Pd5Ge (Cmme)

Pd5Ge was derived from Pd5As (C2/m) by replacing As by Bi, then replacing Bi by Ge.

Method
Structure relaxed by r2SCAN in our DFT code. Also run on that structure: the hybrid HSE06 (our DFT code). Relaxed separately: PBEsol (our DFT code) and the machine-learned potential MACE-MPA-0.

Computing times, on virtual CPUs of a shared AMD EPYC server
Method | k-points | One run
r2SCAN (our DFT code) | 7×7×4 | 83 s on 1 CPU
r2SCAN (GPAW) | 7×7×4 | not given
PBEsol (our DFT code) | 7×7×4 | 48 s on 1 CPU
LAK (VASP) | 7×7×4 | not given
HSE06 (our DFT code) | 7×7×4 | 55 s on 8 CPUs
MACE-MPA-0 | n/a | under 1 s on 1 CPU
One run is the wall time to compute the 12-atom cell from scratch, at fixed geometry with those k-points, plus any analysis of its bands, orbitals and charges, which differs between methods.

A machine-learned potential finds that this structure, once disturbed, distorts and gains at least 66 meV per atom. HSE06 tends to make a metal's bands too wide and its moments too large, so a GGA is often nearer to measurement. The density of states is a broadened average over interpolated bands, and can be 20% or more from the value at the Fermi level itself.

Structure
The crystal is orthorhombic (Cmme). Its primitive cell in extended XYZ format, in Å:
12
Lattice="2.8016 -3.6834 0.2126 2.8016 3.6834 0.2126 -0.6496 0 8.5584" pbc="T T T"
Ge 1.284 0 1.639
Ge 3.669 0 7.344
Pd 2.802 -1.842 0.213
Pd 2.802 1.842 0.213
Pd 1.076 0 4.379
Pd 3.877 0 4.605
Pd 0.858 0 7.261
Pd 4.096 0 1.723
Pd 2.365 -1.842 5.967
Pd 2.589 1.842 3.017
Pd 2.589 -1.842 3.017
Pd 2.365 1.842 5.967

Properties
Property | r2SCAN | HSE06 | PBEsol | MACE-MPA-0
Formation energy (eV/atom) | −0.251 | n/a | −0.278 | −0.248
Volume per atom (Å³) | 14.80 | n/a | 14.47 | 15.20
Density of states within 0.4 eV of E_F (states/eV per atom) | 0.74 | 0.45 | 0.81 | n/a
Highest phonon at Γ (cm⁻¹) | n/a | n/a | 241 | 221

It has no band gap in r2SCAN, and the states at the Fermi level are mainly Pd d. It has none in HSE06 either.

Stability
At 0 K, PBEsol finds it unstable, with imaginary vibration at the zone centre (down to 69i cm⁻¹).